Crystal record: Nb2AlGa5 (Cmmm)

This crystal was derived from NbGa3 (I4/mmm) by replacing 16.7% of the Ga by Al in an ordered pattern.

Method
VASP relaxed the cell in PBE, with PBE PAW potentials (Al, Ga_d, Nb_sv), a 450 eV cutoff, Gaussian smearing of 0.1 eV. A copy was also relaxed with the machine-learned potential MACE-MPA-0.

Computing times, on virtual CPUs of a shared server
Method | k-points | One run
PBE (VASP) | 8×8×7 | 3.4 min on 4 CPUs
MACE-MPA-0 | n/a | under 1 s on 1 CPU
One run is the wall time to compute the 8-atom cell from scratch, at fixed geometry with those k-points, plus any analysis of its bands, orbitals and charges, which differs between methods.

Structure
data_Nb2AlGa5
_symmetry_space_group_name_H-M 'Cmmm'
_symmetry_Int_Tables_number 65
_cell_length_a 5.415
_cell_length_b 8.732
_cell_length_c 5.415
_cell_angle_alpha 90
_cell_angle_beta 90
_cell_angle_gamma 90
loop_
_atom_site_label
_atom_site_fract_x
_atom_site_fract_y
_atom_site_fract_z
Al1 0 0 0.5
Ga1 0 0.5 0
Ga2 0.25 0.25 0.251
Nb1 0 0 0
Nb2 0 0.5 0.5

Stability
At 0 K, MACE-MPA-0 finds no imaginary vibration in a supercell of 64 atoms. Its PBE energy of mixing from NbGa3 and NbAl3 in the I4/mmm structure is +13 meV/atom.

Properties
Property | PBE | MACE-MPA-0
Formation energy (eV/atom) | −0.312 | −0.333
Volume per atom (Å³) | 16.00 | 15.67
Bulk modulus (GPa) | n/a | 146

It has no band gap in PBE.